Relaxed structures: Li2BaCaP2

In Li2BaCaP2, a fraction x of the Ca atoms was replaced by Sr. Every composition used one cell of 12 atoms with 2 of these sites, and the atoms and the lattice relaxed.

Li2BaCaP2 (C2/m), relaxed in PBEsol (VASP):
{"group": "C2/m", "cell": {"a": 7.6, "b": 4.388, "c": 7.679, "beta": 90.01}, "sites": [["Ba", "2a", 0, 0, 0], ["Ca", "2c", 0, 0, 0.5], ["Li", "4i", 0.1667, 0.5, 0.6784], ["P", "4i", "1/6", 0.5, 0.284]]}

Li2BaCaP2 (C2/m), relaxed in r2SCAN (GPAW):
{"group": "C2/m", "cell": {"a": 7.674, "b": 4.431, "c": 7.846, "beta": 90.01}, "sites": [["Ba", "2a", 0, 0, 0], ["Ca", "2c", 0, 0, 0.5], ["Li", "4i", 0.1667, 0.5, 0.6805], ["P", "4i", 0.1666, 0.5, 0.2844]]}

Li4Ba2SrCaP4 (C2/m), relaxed in r2SCAN (GPAW):
{"group": "C2/m", "cell": {"a": 18.003, "b": 4.439, "c": 7.698, "beta": 115.29}, "sites": [["Ba", "4i", 0.2491, 0.5, 0.747], ["Ca", "2d", 0, 0.5, 0.5], ["Li", "4i", 0.1029, 0, 0.4387], ["Li", "4i", 0.1049, 0.5, 0.9348], ["P", "4i", 0.1121, 0, 0.7749], ["P", "4i", 0.1141, 0.5, 0.2843], ["Sr", "2a", 0, 0, 0]]}

Li2BaSrP2 (C2/m), relaxed in PBEsol (VASP):
{"group": "C2/m", "cell": {"a": 7.648, "b": 4.416, "c": 8.189, "beta": 90.0}, "sites": [["Ba", "2a", 0, 0, 0], ["Li", "4i", 0.1667, 0.5, 0.7252], ["P", "4i", 0.1667, 0.5, 0.2644], ["Sr", "2c", 0, 0, 0.5]]}

Li2BaSrP2 (started in C2/m), relaxed in r2SCAN (GPAW):
{"group": "P-3m1", "cell": {"a": 4.459, "c": 8.366}, "sites": [["Ba", "1a", 0, 0, 0], ["Li", "2d", "1/3", "2/3", 0.7258], ["P", "2d", "1/3", "2/3", 0.2652], ["Sr", "1b", 0, 0, 0.5]]}
